Relaxed structures: Sr2MgZn

Films of Sr2MgZn with (110) faces were cut to different thicknesses. Each has the bulk's composition, and bare surfaces. Indices refer to the conventional cell of the ordered crystal (P4/mmm). The in-plane lattice was held at the bulk's, and all atoms relaxed.

Sr2MgZn (P4/mmm), relaxed in r2SCAN+SOC:
{"group": "P4/mmm", "cell": {"a": 3.938, "c": 8.494}, "sites": [["Mg", "1c", 0.5, 0.5, 0], ["Sr", "2g", 0, 0, 0.2773], ["Zn", "1d", 0.5, 0.5, 0.5]]}

The (110) surface of Sr2MgZn (P4/mmm), 5.5 Å film, relaxed in r2SCAN:
8
Lattice="8.496 0 0 0 5.5686 0 0 0 15.7399" pbc="T T F"
Sr 2.298 2.784 6.317
Sr 6.198 2.784 6.317
Mg 0 0 6.942
Zn 4.248 0 6.906
Mg 0 2.784 8.798
Zn 4.248 2.784 8.834
Sr 2.298 0 9.423
Sr 6.198 0 9.423

The (110) surface of Sr2MgZn (P4/mmm), 5.5 Å film, relaxed in PBEsol:
8
Lattice="8.3774 0 0 0 5.4797 0 0 0 15.7399" pbc="T T F"
Sr 2.264 2.74 6.327
Sr 6.114 2.74 6.327
Mg 0 0 6.937
Zn 4.189 0 6.936
Mg 0 2.74 8.803
Zn 4.189 2.74 8.804
Sr 2.264 0 9.412
Sr 6.114 0 9.412

The (110) surface of Sr2MgZn (P4/mmm), 5.5 Å film, relaxed in r2SCAN+SOC:
8
Lattice="8.4943 0 0 0 5.5692 0 0 0 15.7399" pbc="T T F"
Sr 2.297 2.785 6.315
Sr 6.197 2.785 6.315
Mg 0 0 6.941
Zn 4.247 0 6.907
Mg 0 2.785 8.799
Zn 4.247 2.785 8.832
Sr 2.297 0 9.425
Sr 6.197 0 9.425

The (110) surface of Sr2MgZn (P4/mmm), 8.2 Å film, relaxed in r2SCAN:
12
Lattice="8.496 0 0 0 5.5686 0 0 0 18.4797" pbc="T T F"
Sr 2.308 2.784 6.426
Sr 6.188 2.784 6.426
Zn 4.248 0 6.606
Mg 0 0 6.877
Sr 2.436 0 9.24
Sr 6.06 0 9.24
Mg 0 2.784 9.24
Zn 4.248 2.784 9.24
Mg 0 0 11.602
Zn 4.248 0 11.874
Sr 2.308 2.784 12.054
Sr 6.188 2.784 12.054

The (110) surface of Sr2MgZn (P4/mmm), 8.2 Å film, relaxed in PBEsol:
12
Lattice="8.3774 0 0 0 5.4797 0 0 0 18.4797" pbc="T T F"
Sr 2.279 2.74 6.452
Sr 6.099 2.74 6.452
Zn 4.189 0 6.653
Mg 0 0 6.869
Sr 2.389 0 9.24
Sr 5.988 0 9.24
Mg 0 2.74 9.24
Zn 4.189 2.74 9.24
Mg 0 0 11.611
Zn 4.189 0 11.827
Sr 2.279 2.74 12.028
Sr 6.099 2.74 12.028

The (110) surface of Sr2MgZn (P4/mmm), 8.2 Å film, relaxed in r2SCAN+SOC:
12
Lattice="8.4943 0 0 0 5.5692 0 0 0 18.4797" pbc="T T F"
Sr 2.307 2.785 6.426
Sr 6.187 2.785 6.426
Zn 4.247 0 6.607
Mg 0 0 6.872
Sr 2.434 0 9.24
Sr 6.061 0 9.24
Mg 0 2.785 9.24
Zn 4.247 2.785 9.24
Mg 0 0 11.608
Zn 4.247 0 11.873
Sr 2.307 2.785 12.054
Sr 6.187 2.785 12.054

The (110) surface of Sr2MgZn (P4/mmm), 11.0 Å film, relaxed in r2SCAN:
16
Lattice="8.496 0 0 0 5.5686 0 0 0 21.2196" pbc="T T F"
Sr 2.303 2.784 6.362
Sr 6.193 2.784 6.362
Zn 4.248 0 6.727
Mg 0 0 6.853
Zn 4.248 2.784 8.976
Mg 0 2.784 9.056
Sr 2.385 0 9.307
Sr 6.111 0 9.307
Sr 2.385 2.784 11.912
Sr 6.111 2.784 11.912
Mg 0 0 12.163
Zn 4.248 0 12.243
Mg 0 2.784 14.366
Zn 4.248 2.784 14.493
Sr 2.303 0 14.858
Sr 6.193 0 14.858

The (110) surface of Sr2MgZn (P4/mmm), 11.0 Å film, relaxed in PBEsol:
16
Lattice="8.3774 0 0 0 5.4797 0 0 0 21.2196" pbc="T T F"
Sr 2.273 2.74 6.421
Sr 6.105 2.74 6.421
Zn 4.189 0 6.776
Mg 0 0 6.9
Zn 4.189 2.74 9.016
Mg 0 2.74 9.11
Sr 2.356 0 9.325
Sr 6.022 0 9.325
Sr 2.356 2.74 11.894
Sr 6.022 2.74 11.894
Mg 0 0 12.11
Zn 4.189 0 12.204
Mg 0 2.74 14.319
Zn 4.189 2.74 14.444
Sr 2.273 0 14.799
Sr 6.105 0 14.799

The (110) surface of Sr2MgZn (P4/mmm), 11.0 Å film, relaxed in r2SCAN+SOC:
16
Lattice="8.4943 0 0 0 5.5692 0 0 0 21.2196" pbc="T T F"
Sr 2.303 2.785 6.359
Sr 6.191 2.785 6.359
Zn 4.247 0 6.724
Mg 0 0 6.848
Zn 4.247 2.785 8.976
Mg 0 2.785 9.053
Sr 2.383 0 9.306
Sr 6.111 0 9.306
Sr 2.383 2.785 11.914
Sr 6.111 2.785 11.914
Mg 0 0 12.166
Zn 4.247 0 12.244
Mg 0 2.785 14.372
Zn 4.247 2.785 14.496
Sr 2.303 0 14.861
Sr 6.191 0 14.861

The (110) surface of Sr2MgZn (P4/mmm), 13.7 Å film, relaxed in r2SCAN:
20
Lattice="8.496 0 0 0 5.5686 0 0 0 23.9595" pbc="T T F"
Sr 2.305 2.784 6.355
Sr 6.191 2.784 6.355
Zn 4.248 0 6.659
Mg 0 0 6.789
Mg 0 2.784 9.093
Zn 4.248 2.784 9.074
Sr 2.377 0 9.257
Sr 6.119 0 9.257
Mg 0 0 11.98
Zn 4.248 0 11.98
Sr 2.352 2.784 11.98
Sr 6.144 2.784 11.98
Sr 2.377 0 14.702
Sr 6.119 0 14.702
Mg 0 2.784 14.867
Zn 4.248 2.784 14.886
Mg 0 0 17.171
Zn 4.248 0 17.3
Sr 2.305 2.784 17.604
Sr 6.191 2.784 17.604

The (110) surface of Sr2MgZn (P4/mmm), 13.7 Å film, relaxed in PBEsol:
20
Lattice="8.3774 0 0 0 5.4797 0 0 0 23.9595" pbc="T T F"
Sr 2.274 2.74 6.43
Sr 6.104 2.74 6.43
Zn 4.189 0 6.738
Mg 0 0 6.846
Zn 4.189 2.74 9.123
Mg 0 2.74 9.16
Sr 2.34 0 9.3
Sr 6.038 0 9.3
Mg 0 0 11.98
Zn 4.189 0 11.98
Sr 2.321 2.74 11.98
Sr 6.056 2.74 11.98
Sr 2.34 0 14.66
Sr 6.038 0 14.66
Mg 0 2.74 14.8
Zn 4.189 2.74 14.837
Mg 0 0 17.114
Zn 4.189 0 17.221
Sr 2.274 2.74 17.53
Sr 6.104 2.74 17.53

The (110) surface of Sr2MgZn (P4/mmm), 13.7 Å film, relaxed in r2SCAN+SOC:
20
Lattice="8.4943 0 0 0 5.5692 0 0 0 23.9595" pbc="T T F"
Sr 2.304 2.785 6.354
Sr 6.19 2.785 6.354
Zn 4.247 0 6.658
Mg 0 0 6.787
Mg 0 2.785 9.092
Zn 4.247 2.785 9.072
Sr 2.376 0 9.256
Sr 6.118 0 9.256
Mg 0 0 11.98
Zn 4.247 0 11.98
Sr 2.351 2.785 11.98
Sr 6.143 2.785 11.98
Sr 2.376 0 14.704
Sr 6.118 0 14.704
Mg 0 2.785 14.868
Zn 4.247 2.785 14.887
Mg 0 0 17.172
Zn 4.247 0 17.302
Sr 2.304 2.785 17.606
Sr 6.19 2.785 17.606
